Relaxed structures: NiAg

In NiAg, the spins of the Ni atoms were started parallel, alternating in sign from one plane of Ni to the next, or absent. Indices refer to the conventional cell of the ordered crystal (Pmma). On the hexagonal axes of the simpler crystal in which Ni and Ag aren't told apart, (010) is of the type {11-20} and (100) is of the type {0001}. The atoms, the lattice and the sizes of the moments relaxed in each state.

NiAg (Pmma), spins ferromagnetic, relaxed in PBEsol:
{"group": "Pmma", "cell": {"a": 4.362, "b": 2.68, "c": 4.619}, "sites": [["Ag", "2f", 0.25, 0.5, 0.1742], ["Ni", "2e", 0.25, 0, 0.6559]]}

NiAg (Pmma), spins alternating (010) planes, relaxed in PBEsol:
{"group": "Pmma", "cell": {"a": 4.358, "b": 2.692, "c": 4.605}, "sites": [["Ag", "2f", 0.25, 0.5, 0.175], ["Ni", "2e", 0.25, 0, 0.6569]]}

NiAg (Pmma), spins alternating (100) planes, relaxed in PBEsol:
{"group": "Pmma", "cell": {"a": 4.363, "b": 2.68, "c": 4.619}, "sites": [["Ag", "2f", 0.25, 0.5, 0.8258], ["Ni", "2e", 0.25, 0, 0.344]]}

NiAg (Pmma), no spin, relaxed in PBEsol:
{"group": "Pmma", "cell": {"a": 4.361, "b": 2.679, "c": 4.617}, "sites": [["Ag", "2f", 0.25, 0.5, 0.1743], ["Ni", "2e", 0.25, 0, 0.6562]]}
